Relaxed structures: La2Sb

Biaxial strain was applied to La2Sb in the (001) plane. Positive strain is tensile. The atoms and the rest of the lattice relaxed, so that the only stress is the imposed one.

La2Sb (I4/mmm), +1.2% biaxial strain in the (001) plane, relaxed in r2SCAN (VASP):
{"group": "I4/mmm", "cell": {"a": 4.71, "c": 18.165}, "sites": [["La", "4c", 0, 0.5, 0], ["La", "4e", 0, 0, 0.3216], ["Sb", "4e", 0, 0, 0.1382]]}

La2Sb (I4/mmm), +1.2% biaxial strain in the (001) plane, relaxed in PBEsol (VASP):
{"group": "I4/mmm", "cell": {"a": 4.627, "c": 17.875}, "sites": [["La", "4c", 0, 0.5, 0], ["La", "4e", 0, 0, 0.3216], ["Sb", "4e", 0, 0, 0.1376]]}

La2Sb (I4/mmm), +2.4% biaxial strain in the (001) plane, relaxed in r2SCAN (VASP):
{"group": "I4/mmm", "cell": {"a": 4.766, "c": 18.023}, "sites": [["La", "4c", 0, 0.5, 0], ["La", "4e", 0, 0, 0.3224], ["Sb", "4e", 0, 0, 0.1381]]}

La2Sb (I4/mmm), +2.4% biaxial strain in the (001) plane, relaxed in PBEsol (VASP):
{"group": "I4/mmm", "cell": {"a": 4.682, "c": 17.733}, "sites": [["La", "4c", 0, 0.5, 0], ["La", "4e", 0, 0, 0.3225], ["Sb", "4e", 0, 0, 0.1376]]}

La2Sb (I4/mmm), +3.6% biaxial strain in the (001) plane, relaxed in r2SCAN (VASP):
{"group": "I4/mmm", "cell": {"a": 4.822, "c": 17.864}, "sites": [["La", "4c", 0, 0.5, 0], ["La", "4e", 0, 0, 0.3228], ["Sb", "4e", 0, 0, 0.1377]]}

La2Sb (I4/mmm), +3.6% biaxial strain in the (001) plane, relaxed in PBEsol (VASP):
{"group": "I4/mmm", "cell": {"a": 4.737, "c": 17.577}, "sites": [["La", "4c", 0, 0.5, 0], ["La", "4e", 0, 0, 0.3233], ["Sb", "4e", 0, 0, 0.1375]]}

La2Sb (I4/mmm), +3.6% biaxial strain in the (001) plane, other dimensions held, relaxed in r2SCAN (VASP):
{"group": "I4/mmm", "cell": {"a": 4.822, "c": 18.295}, "sites": [["La", "4c", 0, 0.5, 0], ["La", "4e", 0, 0, 0.3223], ["Sb", "4e", 0, 0, 0.1379]]}

La2Sb (I4/mmm), +3.6% biaxial strain in the (001) plane, other dimensions held, relaxed in PBEsol (VASP):
{"group": "I4/mmm", "cell": {"a": 4.737, "c": 18.01}, "sites": [["La", "4c", 0, 0.5, 0], ["La", "4e", 0, 0, 0.3224], ["Sb", "4e", 0, 0, 0.1373]]}
